Relaxed structures: TiTaC

One point defect at a time was put into TiTaC: C vacancy (site 1 of 2); Ti vacancy (site 1 of 2); Ti-on-Ta antisite (site 1 of 2). The perfect cell has 24 atoms. Its lattice was held, and the atoms relaxed.

A neutral C vacancy (site 1 of 2) in TiTaC (R3m), 24-atom cell, relaxed in r2SCAN:
23
Lattice="-6.1085 0 0 -3.0543 -5.2901 0 0 3.5268 9.9972" pbc="T T T"
Ti -7.693 -4.444 0.628
Ti -4.524 -4.444 0.628
Ti -6.109 -1.717 0.622
Ti -3.054 -1.744 0.551
C -6.109 -0.011 1.869
Ta -6.109 -3.552 3.087
Ta -4.557 -0.923 3.13
Ta -1.552 -0.923 3.13
Ta -3.054 -3.584 3.169
C -4.59 0.839 4.402
C -1.519 0.839 4.402
Ti -7.632 -2.667 5.599
Ti -4.585 -2.667 5.599
Ti -6.109 0.034 5.643
Ti -3.054 0.079 5.599
C -3.054 1.789 6.845
Ta -6.109 -1.741 8.088
Ta -3.054 -1.746 8.137
Ta -4.567 0.915 8.113
Ta -1.542 0.915 8.113
C -3.054 0.029 9.41
C -4.566 2.656 9.398
C -1.543 2.656 9.398

A neutral C vacancy (site 1 of 2) in TiTaC (R3m), 24-atom cell, relaxed in PBEsol:
23
Lattice="-6.0728 0 0 -3.0364 -5.2592 0 0 3.5061 9.9249" pbc="T T T"
Ti -7.646 -4.418 0.624
Ti -4.499 -4.418 0.624
Ti -6.073 -1.709 0.616
Ti -3.036 -1.737 0.556
C -6.073 -0.014 1.856
Ta -3.036 -3.557 3.139
Ta -6.073 -3.525 3.071
Ta -4.529 -0.916 3.107
Ta -1.544 -0.916 3.107
C -4.563 0.839 4.37
C -1.509 0.839 4.37
Ti -7.585 -2.65 5.553
Ti -4.561 -2.65 5.553
Ti -6.073 0.031 5.599
Ti -3.036 0.079 5.56
C -3.036 1.782 6.791
Ta -6.073 -1.731 8.036
Ta -3.036 -1.738 8.08
Ta -4.542 0.905 8.054
Ta -1.531 0.905 8.054
C -3.036 0.024 9.341
C -4.541 2.638 9.332
C -1.532 2.638 9.332

A neutral Ti vacancy (site 1 of 2) in TiTaC (R3m), 24-atom cell, relaxed in r2SCAN:
23
Lattice="-6.1085 0 0 -3.0543 -5.2901 0 0 3.5268 9.9972" pbc="T T T"
Ti -3.054 -1.731 0.545
Ti -7.734 -4.495 0.601
Ti -4.483 -4.495 0.601
C -6.109 -0.008 1.865
Ta -3.054 -3.499 3.142
Ta -4.616 -0.872 3.08
Ta -1.492 -0.872 3.08
Ta -6.109 -3.531 3.189
C -6.109 -1.747 4.383
C -4.581 0.853 4.4
C -1.527 0.853 4.4
Ti -6.109 -0.001 5.542
Ti -7.585 -2.682 5.61
Ti -4.632 -2.682 5.61
Ti -3.054 0.034 5.629
C -3.054 1.749 6.873
Ta -6.109 -1.715 8.077
Ta -3.054 -1.802 8.188
Ta -4.575 0.93 8.173
Ta -1.533 0.93 8.173
C -3.054 0.031 9.421
C -4.549 2.65 9.386
C -1.559 2.65 9.386

A neutral Ti vacancy (site 1 of 2) in TiTaC (R3m), 24-atom cell, relaxed in PBEsol:
23
Lattice="-6.0728 0 0 -3.0364 -5.2592 0 0 3.5061 9.9249" pbc="T T T"
Ti -7.683 -4.457 0.597
Ti -4.463 -4.457 0.597
Ti -3.036 -1.725 0.553
C -6.073 -0.01 1.84
Ta -3.036 -3.483 3.12
Ta -4.585 -0.867 3.056
Ta -1.488 -0.867 3.056
Ta -6.073 -3.508 3.153
C -6.073 -1.737 4.353
C -4.554 0.851 4.366
C -1.519 0.851 4.366
Ti -6.073 -0.001 5.509
Ti -7.541 -2.665 5.567
Ti -4.605 -2.665 5.567
Ti -3.036 0.035 5.584
C -3.036 1.74 6.821
Ta -6.073 -1.714 8.025
Ta -3.036 -1.784 8.124
Ta -4.55 0.918 8.114
Ta -1.522 0.918 8.114
C -4.53 2.632 9.328
C -1.543 2.632 9.328
C -3.036 0.027 9.353

A neutral Ti-on-Ta antisite (site 1 of 2) in TiTaC (R3m), 24-atom cell, relaxed in r2SCAN:
{"group": "R3m", "cell": {"a": 6.109, "c": 29.992}, "sites": [["C", "3a", 0, 0, 0.438], ["C", "3a", 0, 0, 0.9375], ["C", "9b", 0.1678, 0.3356, 0.5202], ["C", "9b", 0.168, 0.3361, 0.0199], ["Ta", "3a", 0, 0, 0.063], ["Ta", "9b", 0.001, 0.5005, 0.0624], ["Ta", "9b", 0.001, 0.5005, 0.5619], ["Ti", "3a", 0, 0, 0.3143], ["Ti", "3a", 0, 0, 0.5602], ["Ti", "3a", 0, 0, 0.8141], ["Ti", "9b", 0.1725, 0.345, 0.1466], ["Ti", "9b", 0.1728, 0.3456, 0.6466]]}

A neutral Ti-on-Ta antisite (site 1 of 2) in TiTaC (R3m), 24-atom cell, relaxed in PBEsol:
{"group": "R3m", "cell": {"a": 6.073, "c": 29.775}, "sites": [["C", "3a", 0, 0, 0.4381], ["C", "3a", 0, 0, 0.9376], ["C", "9b", 0.1675, 0.3351, 0.5202], ["C", "9b", 0.1679, 0.3358, 0.0199], ["Ta", "3a", 0, 0, 0.0628], ["Ta", "9b", 0.0004, 0.5002, 0.562], ["Ta", "9b", 0.0005, 0.5002, 0.0625], ["Ti", "3a", 0, 0, 0.3141], ["Ti", "3a", 0, 0, 0.5601], ["Ti", "3a", 0, 0, 0.814], ["Ti", "9b", 0.1723, 0.3447, 0.1466], ["Ti", "9b", 0.1727, 0.3455, 0.6465]]}
